Relaxed structures: Ca2MgNSb

In Ca2MgNSb, every Sb atom was replaced by P or As. Each began in the structure of Ca2MgNSb, and the atoms and the lattice relaxed within its symmetry.

Ca2MgNSb (P4/mmm), relaxed in SCAN (VASP):
{"group": "P4/mmm", "cell": {"a": 4.908, "c": 4.286}, "sites": [["Ca", "2e", 0, 0.5, 0.5], ["Mg", "1a", 0, 0, 0], ["N", "1b", 0, 0, 0.5], ["Sb", "1c", 0.5, 0.5, 0]]}

Ca2MgNSb (P4/mmm), relaxed in SCAN+rVV10 (VASP):
{"group": "P4/mmm", "cell": {"a": 4.895, "c": 4.287}, "sites": [["Ca", "2e", 0, 0.5, 0.5], ["Mg", "1a", 0, 0, 0], ["N", "1b", 0, 0, 0.5], ["Sb", "1c", 0.5, 0.5, 0]]}

Ca2MgNSb (P4/mmm), relaxed in N12-SX (VASP):
{"group": "P4/mmm", "cell": {"a": 4.874, "c": 4.296}, "sites": [["Ca", "2e", 0, 0.5, 0.5], ["Mg", "1a", 0, 0, 0], ["N", "1b", 0, 0, 0.5], ["Sb", "1c", 0.5, 0.5, 0]]}

Ca2MgNP (P4/mmm), unstable to distortion according to a learned potential, relaxed in SCAN (VASP):
{"group": "P4/mmm", "cell": {"a": 4.757, "c": 4.108}, "sites": [["Ca", "2e", 0, 0.5, 0.5], ["Mg", "1a", 0, 0, 0], ["N", "1b", 0, 0, 0.5], ["P", "1c", 0.5, 0.5, 0]]}

Ca2MgNP (P4/mmm), unstable to distortion according to a learned potential, relaxed in SCAN+rVV10 (VASP):
{"group": "P4/mmm", "cell": {"a": 4.752, "c": 4.108}, "sites": [["Ca", "2e", 0, 0.5, 0.5], ["Mg", "1a", 0, 0, 0], ["N", "1b", 0, 0, 0.5], ["P", "1c", 0.5, 0.5, 0]]}

Ca2MgNP (P4/mmm), unstable to distortion according to a learned potential, relaxed in N12-SX (VASP):
{"group": "P4/mmm", "cell": {"a": 4.725, "c": 4.1}, "sites": [["Ca", "2e", 0, 0.5, 0.5], ["Mg", "1a", 0, 0, 0], ["N", "1b", 0, 0, 0.5], ["P", "1c", 0.5, 0.5, 0]]}

Ca2MgNAs (P4/mmm), unstable to distortion according to a learned potential, relaxed in SCAN (VASP):
{"group": "P4/mmm", "cell": {"a": 4.803, "c": 4.151}, "sites": [["As", "1c", 0.5, 0.5, 0], ["Ca", "2e", 0, 0.5, 0.5], ["Mg", "1a", 0, 0, 0], ["N", "1b", 0, 0, 0.5]]}

Ca2MgNAs (P4/mmm), unstable to distortion according to a learned potential, relaxed in SCAN+rVV10 (VASP):
{"group": "P4/mmm", "cell": {"a": 4.791, "c": 4.149}, "sites": [["As", "1c", 0.5, 0.5, 0], ["Ca", "2e", 0, 0.5, 0.5], ["Mg", "1a", 0, 0, 0], ["N", "1b", 0, 0, 0.5]]}

Ca2MgNAs (P4/mmm), unstable to distortion according to a learned potential, relaxed in N12-SX (VASP):
{"group": "P4/mmm", "cell": {"a": 4.773, "c": 4.152}, "sites": [["As", "1c", 0.5, 0.5, 0], ["Ca", "2e", 0, 0.5, 0.5], ["Mg", "1a", 0, 0, 0], ["N", "1b", 0, 0, 0.5]]}

Ca2MgNAs (P4/mmm), held on the lattice of Ca2MgNSb, relaxed in r2SCAN (VASP):
{"group": "P4/mmm", "cell": {"a": 4.912, "c": 4.302}, "sites": [["As", "1c", 0.5, 0.5, 0], ["Ca", "2e", 0, 0.5, 0.5], ["Mg", "1a", 0, 0, 0], ["N", "1b", 0, 0, 0.5]]}

Ca2MgNAs (P4/mmm), held on the lattice of Ca2MgNSb, relaxed in PBEsol (Quantum ESPRESSO):
{"group": "P4/mmm", "cell": {"a": 4.848, "c": 4.298}, "sites": [["As", "1c", 0.5, 0.5, 0], ["Ca", "2e", 0, 0.5, 0.5], ["Mg", "1a", 0, 0, 0], ["N", "1b", 0, 0, 0.5]]}

Ca2MgNAs (P4/mmm), held on the lattice of Ca2MgNSb, relaxed in WC (GPAW):
{"group": "P4/mmm", "cell": {"a": 4.86, "c": 4.302}, "sites": [["As", "1c", 0.5, 0.5, 0], ["Ca", "2e", 0, 0.5, 0.5], ["Mg", "1a", 0, 0, 0], ["N", "1b", 0, 0, 0.5]]}

Ca2MgNAs (P4/mmm), held on the lattice of Ca2MgNSb, relaxed in SCAN (VASP):
{"group": "P4/mmm", "cell": {"a": 4.908, "c": 4.287}, "sites": [["As", "1c", 0.5, 0.5, 0], ["Ca", "2e", 0, 0.5, 0.5], ["Mg", "1a", 0, 0, 0], ["N", "1b", 0, 0, 0.5]]}

Ca2MgNAs (P4/mmm), held on the lattice of Ca2MgNSb, relaxed in SCAN+rVV10 (VASP):
{"group": "P4/mmm", "cell": {"a": 4.895, "c": 4.287}, "sites": [["As", "1c", 0.5, 0.5, 0], ["Ca", "2e", 0, 0.5, 0.5], ["Mg", "1a", 0, 0, 0], ["N", "1b", 0, 0, 0.5]]}

Ca2MgNAs (P4/mmm), held on the lattice of Ca2MgNSb, relaxed in HSE06 (VASP):
{"group": "P4/mmm", "cell": {"a": 4.904, "c": 4.306}, "sites": [["As", "1c", 0.5, 0.5, 0], ["Ca", "2e", 0, 0.5, 0.5], ["Mg", "1a", 0, 0, 0], ["N", "1b", 0, 0, 0.5]]}

Ca2MgNAs (P4/mmm), held on the lattice of Ca2MgNSb, relaxed in N12-SX (VASP):
{"group": "P4/mmm", "cell": {"a": 4.873, "c": 4.295}, "sites": [["As", "1c", 0.5, 0.5, 0], ["Ca", "2e", 0, 0.5, 0.5], ["Mg", "1a", 0, 0, 0], ["N", "1b", 0, 0, 0.5]]}

Ca2MgNAs (P4/mmm), held on the lattice of Ca2MgNSb, relaxed in LDA (SIESTA):
{"group": "P4/mmm", "cell": {"a": 4.79, "c": 4.284}, "sites": [["As", "1c", 0.5, 0.5, 0], ["Ca", "2e", 0, 0.5, 0.5], ["Mg", "1a", 0, 0, 0], ["N", "1b", 0, 0, 0.5]]}
